Relaxed structures: InGaTe2

In InGaTe2, every In atom was replaced by Na, Ag, Au or Tl. Each began in the structure of InGaTe2, and the atoms and the lattice relaxed within its symmetry.

InGaTe2 (I4/mcm), relaxed in PBEsol:
{"group": "I4/mcm", "cell": {"a": 8.237, "c": 6.694}, "sites": [["Ga", "4b", 0, 0.5, 0.25], ["In", "4a", 0, 0, 0.25], ["Te", "8h", 0.1773, 0.3227, 0.5]]}

NaGaTe2 (I4/mcm), relaxed in r2SCAN:
{"group": "I4/mcm", "cell": {"a": 8.245, "c": 6.856}, "sites": [["Ga", "4b", 0, 0.5, 0.25], ["Na", "4a", 0, 0, 0.25], ["Te", "8h", 0.1734, 0.3266, 0]]}

AgGaTe2 (I4/mcm), unstable to distortion according to a learned potential, relaxed in PBEsol:
{"group": "I4/mcm", "cell": {"a": 7.788, "c": 6.545}, "sites": [["Ag", "4a", 0, 0, 0.25], ["Ga", "4b", 0, 0.5, 0.25], ["Te", "8h", 0.1891, 0.3109, 0]]}

AuGaTe2 (I4/mcm), unstable to distortion according to a learned potential, relaxed in PBEsol:
{"group": "I4/mcm", "cell": {"a": 7.288, "c": 6.99}, "sites": [["Au", "4a", 0, 0, 0.25], ["Ga", "4b", 0, 0.5, 0.25], ["Te", "8h", 0.2029, 0.2971, 0]]}

TlGaTe2 (I4/mcm), relaxed in PBEsol:
{"group": "I4/mcm", "cell": {"a": 8.349, "c": 6.765}, "sites": [["Ga", "4b", 0, 0.5, 0.25], ["Te", "8h", 0.1732, 0.3268, 0.5], ["Tl", "4a", 0, 0, 0.25]]}

NaGaTe2 (I4/mcm), held on the lattice of InGaTe2, relaxed in PBEsol:
{"group": "I4/mcm", "cell": {"a": 8.261, "c": 6.681}, "sites": [["Ga", "4b", 0, 0.5, 0.25], ["Na", "4a", 0, 0, 0.25], ["Te", "8h", 0.1762, 0.3238, 0.5]]}

NaGaTe2 (I4/mcm), held on the lattice of InGaTe2, relaxed in r2SCAN:
{"group": "I4/mcm", "cell": {"a": 8.533, "c": 6.789}, "sites": [["Ga", "4b", 0, 0.5, 0.25], ["Na", "4a", 0, 0, 0.25], ["Te", "8h", 0.1692, 0.3308, 0.5]]}
